Relaxed structures: WPt4Cu3

In WPt4Cu3, every Cu atom was replaced by Ni, Ag or Ir. Each began in the structure of WPt4Cu3, and the atoms and the lattice relaxed within its symmetry.

WPt4Cu3 (I4/mmm), relaxed in PBEsol:
{"group": "I4/mmm", "cell": {"a": 3.881, "c": 14.663}, "sites": [["Cu", "2b", 0, 0, 0.5], ["Cu", "4e", 0, 0, 0.2532], ["Pt", "8g", 0, 0.5, 0.1238], ["W", "2a", 0, 0, 0]]}

WPt4Ni3 (I4/mmm), relaxed in PBEsol:
{"group": "I4/mmm", "cell": {"a": 3.819, "c": 14.695}, "sites": [["Ni", "2b", 0, 0, 0.5], ["Ni", "4e", 0, 0, 0.2527], ["Pt", "8g", 0, 0.5, 0.1257], ["W", "2a", 0, 0, 0]]}

WPt4Ag3 (I4/mmm), relaxed in PBEsol:
{"group": "I4/mmm", "cell": {"a": 3.989, "c": 15.702}, "sites": [["Ag", "2b", 0, 0, 0.5], ["Ag", "4e", 0, 0, 0.2531], ["Pt", "8g", 0, 0.5, 0.1168], ["W", "2a", 0, 0, 0]]}

WPt4Ir3 (I4/mmm), relaxed in PBEsol:
{"group": "I4/mmm", "cell": {"a": 3.879, "c": 15.629}, "sites": [["Ir", "2b", 0, 0, 0.5], ["Ir", "4e", 0, 0, 0.2558], ["Pt", "8g", 0, 0.5, 0.1222], ["W", "2a", 0, 0, 0]]}

WPt4Ag3 (I4/mmm), held on the lattice of WPt4Cu3, relaxed in r2SCAN:
{"group": "I4/mmm", "cell": {"a": 3.911, "c": 14.656}, "sites": [["Ag", "2b", 0, 0, 0.5], ["Ag", "4e", 0, 0, 0.2514], ["Pt", "8g", 0, 0.5, 0.1201], ["W", "2a", 0, 0, 0]]}

WPt4Ag3 (I4/mmm), held on the lattice of WPt4Cu3, relaxed in PBEsol:
{"group": "I4/mmm", "cell": {"a": 3.881, "c": 14.663}, "sites": [["Ag", "2b", 0, 0, 0.5], ["Ag", "4e", 0, 0, 0.2516], ["Pt", "8g", 0, 0.5, 0.1206], ["W", "2a", 0, 0, 0]]}
